RbK4AgO2Te (P4/mmm)

This crystal was modelled from Rb5AgO2Te (P4/mmm) by replacing 80% of the Rb by K in an ordered pattern.

Method
r2SCAN: meta-GGA DFT (our DFT code), gave the structure
HSE06: hybrid DFT (VASP), relaxed for itself
PBEsol: plane-wave DFT (our DFT code), relaxed for itself
DD-r2SCANH: dielectric-dependent hybrid DFT (our DFT code), at the r2SCAN geometry

Computing times, on virtual CPUs of a shared AMD EPYC server
Method | k-points | One run
r2SCAN (our DFT code) | 5×5×3 | 32 s on 1 CPU
PBEsol (our DFT code) | 5×5×3 | 20 s on 1 CPU
r2SCAN (our DFT code, second run) | 5×5×3 | 16 s on 1 CPU
DD-r2SCANH (our DFT code) | 3×3×2 | 54 s on 1 CPU
HSE06 (VASP) | 3×3×2 | not given
One run is the wall time to compute the 9-atom cell from scratch, at fixed geometry with those k-points, plus any analysis of its bands, orbitals and charges, which differs between methods. One run of DD-r2SCANH (our DFT code) leaves out the run for its permittivity. Semilocal runs correct the energies, forces and stresses of HSE06 (VASP) for a coarse k-mesh, and a single run's time leaves them out.

Spin-orbit coupling is left out of the properties listed below, though the crystal holds Te. DD-r2SCANH is a dielectric-dependent global hybrid on r2SCAN, whose share of exact exchange is 1/ε∞. By the cell's electronic permittivity in r2SCAN, 1/ε∞ is 31.2%. The HSE06 k-mesh is coarse, which can put its gap about 0.05 eV off.

Structure
Tetragonal, P4/mmm (No. 123), with a = 5.377 Å, c = 9.573 Å
O 2g (0, 0, 0.290)
Rb 1a (0, 0, 0)
K 4i (0, 1/2, 0.258)
Ag 1b (0, 0, 1/2)
Te 1c (1/2, 1/2, 0)

K has 2 O at 2.71 and 2 Te at 3.65 Å; Rb has 2 O at 2.78 and 4 Te at 3.80 Å.

Stability
At 0 K, r2SCAN finds no imaginary vibration at the zone centre.

Properties
Band gap (eV): r2SCAN gives 1.80, HSE06 gives 2.66, PBEsol gives 1.58, DD-r2SCANH gives 3.72
Formation energy (eV/atom): r2SCAN gives −1.142, HSE06 gives −1.031, PBEsol gives −1.011
Volume per atom (Å³): r2SCAN gives 30.75, HSE06 gives 31.19, PBEsol gives 30.02
Mean static permittivity: r2SCAN gives 6.8, PBEsol gives 7.4
Bulk modulus (GPa): PBEsol gives 24
Harmonic-mean electron mass (m_e): HSE06 gives 0.605, PBEsol gives 0.561
Harmonic-mean hole mass (m_e): HSE06 gives 1.40
Mean electronic permittivity: r2SCAN gives 3.21, PBEsol gives 3.47
Shear modulus (GPa): PBEsol gives 11

In r2SCAN the gap is indirect; the valence edge is mainly O p.